Orthorhombic V2NbCN2 from first principles

V2NbCN2 was built from Ti2NbCN2 (Immm; itself made from TiN by substitution) by replacing Ti by V.

The geometry is from PBEsol (VASP, 520 eV cutoff) under symmetry constraints. Values from the machine-learned potential PET-MAD-S 1.6 follow a separate relaxation.

Computing times, on virtual CPUs of a shared server
Method | k-points | One run
PBEsol (VASP) | 13×13×13 | 3.5 min on 2 CPUs
PET-MAD-S 1.6 | n/a | under 1 s on 1 CPU
One run is the wall time to compute the 6-atom cell from scratch, at fixed geometry with those k-points, plus any analysis of its bands, orbitals and charges, which differs between methods.

The density of states is a broadened average over interpolated bands, and can be 20% or more from the value at the Fermi level itself. The formation energy's elemental references include diamond-cubic C.

data_V2NbCN2
_symmetry_space_group_name_H-M 'Immm'
_symmetry_Int_Tables_number 71
_cell_length_a 2.958
_cell_length_b 4.242
_cell_length_c 8.92
_cell_angle_alpha 90
_cell_angle_beta 90
_cell_angle_gamma 90
loop_
_atom_site_label
_atom_site_fract_x
_atom_site_fract_y
_atom_site_fract_z
C1 0.5 0 0
N1 0 0.5 0.1772
V1 0 0 0.1562
Nb1 0 0 0.5

Property | PBEsol | PET-MAD-S 1.6
Formation energy (eV/atom) | −0.971 | −0.982
Volume per atom (Å³) | 9.33 | 9.56
Bulk modulus (GPa) | n/a | 270
Density of states at E_F (states/eV per atom) | 0.65 | n/a

It has no band gap in PBEsol, and the states at the Fermi level are mainly V d.

At 0 K, PET-MAD-S 1.6 finds it unstable, with imaginary vibration in a supercell of 48 atoms (down to 27i cm⁻¹).